Relaxed structures: Mg5Pt3

One point defect at a time was put into Mg5Pt3: Mg vacancy (site 2 of 3); Mg vacancy (site 3 of 3); Pt vacancy (8-fold site). The perfect cell has 32 atoms. Its lattice was held, and the atoms relaxed.

Mg5Pt3 (P-1), relaxed in PBEsol:
{"group": "P-1", "cell": {"a": 5.374, "b": 7.516, "c": 7.69, "alpha": 84.14, "beta": 69.55, "gamma": 73.0}, "sites": [["Mg", "2i", 0.0775, 0.1398, 0.2074], ["Mg", "2i", 0.199, 0.7043, 0.3596], ["Mg", "2i", 0.2445, 0.5153, 0.0008], ["Mg", "2i", 0.2848, 0.1397, 0.7928], ["Mg", "2i", 0.4412, 0.2956, 0.3594], ["Pt", "2i", 0.1629, 0.5, 0.6769], ["Pt", "2i", 0.2506, 0.9999, 0.4992], ["Pt", "2i", 0.3998, 0.829, 0]]}

A neutral Mg vacancy (site 2 of 3) in Mg5Pt3 (P-1), 32-atom cell, relaxed in PBEsol:
31
Lattice="-2.6868 -7.2056 -0.0098 -3.1493 0 -7.1995 7.5978 0 -7.1601" pbc="T T T"
Mg 3.263 -1.416 -13.434
Mg 3.133 -4.698 -12.216
Mg 1.957 -7.138 -10.853
Pt 3.148 -2.283 -10.864
Pt 0.412 -4.778 -10.78
Mg -0.749 -7.146 -10.61
Mg -2.011 -4.631 -9.279
Mg 3.587 -4.505 -9.315
Mg 0.854 -2.535 -9.281
Pt 3.263 -7.059 -8.403
Pt 0.282 -0.012 -8.379
Mg -2.014 -1.581 -8.269
Mg 3.768 -1.527 -8.296
Mg 0.861 -5.63 -8.207
Pt -0.479 -3.56 -7.17
Pt 4.98 -3.606 -7.18
Pt 2.262 -3.522 -7.2
Pt -3.168 -3.668 -7.117
Mg -1.756 -5.736 -6.194
Mg 3.592 -5.619 -6.143
Mg 0.962 -1.511 -6.145
Pt 1.345 -7.158 -6.007
Pt -1.434 -0.145 -5.941
Mg 0.899 -4.571 -5.074
Mg 3.811 -2.516 -5.109
Mg -1.859 -2.689 -4.914
Mg -0.227 -7.154 -3.769
Pt -1.686 -5.011 -3.579
Pt 1.616 -2.425 -3.596
Mg -0.234 -0.278 -3.492
Mg -1.528 -5.797 -0.976

A neutral Mg vacancy (site 3 of 3) in Mg5Pt3 (P-1), 32-atom cell, relaxed in PBEsol:
31
Lattice="-2.6868 -7.2056 -0.0098 -3.1493 0 -7.1995 7.5978 0 -7.1601" pbc="T T T"
Mg 3.125 -1.55 -13.308
Mg 3.055 -4.599 -12.282
Mg 2.022 -7.17 -10.875
Pt 0.593 -4.846 -10.869
Pt 3.526 -2.38 -10.677
Mg 1.993 -0.067 -10.663
Mg 3.131 -4.781 -9.267
Mg 0.862 -2.567 -9.31
Mg -1.555 -4.732 -9.174
Pt 6.135 -0.161 -8.409
Pt 0.31 -0.011 -8.404
Mg -1.974 -1.519 -8.12
Mg 3.585 -1.292 -8.145
Pt 4.88 -3.593 -7.264
Pt -3.155 -3.729 -7.24
Pt 2.223 -3.473 -7.174
Pt -0.408 -3.525 -7.129
Mg -1.582 -5.718 -6.238
Mg 3.533 -5.691 -6.24
Mg 0.989 -1.446 -6.09
Pt -3.997 -7.176 -5.997
Pt 1.217 -7.078 -5.877
Mg -1.831 -2.576 -5.154
Mg 3.674 -2.523 -5.096
Mg 0.977 -4.462 -4.999
Mg -0.256 -6.943 -3.668
Pt -2.172 -4.862 -3.695
Mg -0.196 -0.248 -3.554
Pt 1.528 -2.342 -3.459
Mg -1.315 -2.777 -2.217
Mg -1.562 -5.743 -1.129

A neutral Pt vacancy (8-fold site) in Mg5Pt3 (P-1), 32-atom cell, relaxed in PBEsol:
31
Lattice="-2.6868 -7.2056 -0.0098 -3.1493 0 -7.1995 7.5978 0 -7.1601" pbc="T T T"
Mg 3.102 -1.511 -13.4
Mg 3.038 -4.579 -12.291
Mg 2.005 -7.164 -10.904
Pt 0.652 -4.861 -10.763
Pt 3.403 -2.319 -10.799
Mg -0.697 -7.185 -10.669
Mg -1.734 -4.607 -9.252
Mg 3.389 -4.581 -9.334
Mg 0.841 -2.569 -9.284
Pt -2.286 -7.181 -8.452
Pt 3.249 -7.159 -8.443
Mg 0.862 -5.704 -8.15
Mg -1.887 -1.51 -8.162
Mg 3.56 -1.465 -8.197
Pt 4.894 -3.628 -7.265
Pt -3.156 -3.656 -7.199
Pt 2.228 -3.568 -7.177
Pt -0.445 -3.59 -7.098
Mg -1.683 -5.732 -6.225
Mg 3.585 -5.724 -6.181
Mg 0.976 -1.456 -6.165
Pt -3.996 -7.14 -5.95
Pt 1.189 -7.195 -5.912
Mg 3.627 -2.615 -5.06
Mg -1.8 -2.542 -5.086
Mg 1.038 -4.612 -5.04
Mg 2.475 -0.123 -3.656
Pt 1.045 -2.389 -3.565
Mg -0.252 -0.081 -3.51
Mg -1.372 -2.611 -2.149
Mg -1.46 -5.763 -0.991
